Crystal record: LiScCuAl (F-43m)

This crystal was derived from LiScAuAl (F-43m) by replacing Au by Cu.

Method
Structure relaxed by r2SCAN in our DFT code. Also run on that structure: RPA@r2SCAN (VASP). Relaxed separately: the hybrid HSE12s (our DFT code) and PBEsol (our DFT code).

Computing times, on virtual CPUs of a shared AMD EPYC server
Method | k-points | One run
r2SCAN (our DFT code) | 10×10×10 | 19 s on 1 CPU
r2SCAN (GPAW) | 10×10×10 | not given
PBEsol (our DFT code) | 10×10×10 | 12 s on 1 CPU
mBEEF (VASP) | 10×10×10 | not given
MS2 (GPAW) | 10×10×10 | not given
HSE06 (our DFT code) | 10×10×10 | 35 s on 4 CPUs
HSE12s (our DFT code) | 10×10×10 | 47 s on 4 CPUs
RPA@r2SCAN (VASP) | n/a | not given
One run is the wall time to compute the 4-atom cell from scratch, at fixed geometry with those k-points, plus any analysis of its bands, orbitals and charges, which differs between methods. The RPA's time for a cell covers about twenty starts of its program, on the primitive cell and several k-meshes, which count as one run.

The RPA's numerical error is about 5 meV per atom in a crystal with a clear gap and 15 in one without, or at times three times that, so it doesn't resolve smaller differences. HSE12s tends to make a metal's bands too wide and its moments too large, so a GGA is often nearer to measurement. HSE12s is a refit of the screened hybrid HSE06, with more exact exchange of half the range. The density of states is a broadened average over interpolated bands, and can be 20% or more from the value at the Fermi level itself.

Structure
The crystal is cubic (F-43m). Its primitive cell in POSCAR format:
LiScCuAl
1.0
0 3.1091 3.1091
3.1091 0 3.1091
3.1091 3.1091 0
Li Al Sc Cu
1 1 1 1
Direct
0 0 0
0.25 0.25 0.25
0.75 0.75 0.75
0.5 0.5 0.5

Properties
Property | r2SCAN | HSE12s | PBEsol | RPA@r2SCAN
Formation energy (eV/atom) | −0.399 | n/a | −0.375 | −0.356
Volume per atom (Å³) | 15.03 | 15.38 | 14.76 | n/a
Bulk modulus (GPa) | n/a | 79 | 86 | n/a
Density of states at E_F (states/eV per atom) | 0.11 | 0.15 | 0.12 | n/a
Shear modulus (GPa) | n/a | 64 | 68 | n/a
Debye temperature from elasticity (K) | n/a | 539 | 551 | n/a
Highest phonon at Γ (cm⁻¹) | 422 | 419 | 420 | n/a

It has no band gap in r2SCAN. It has none in HSE12s either.

Stability
At 0 K, r2SCAN finds no imaginary vibration at the zone centre.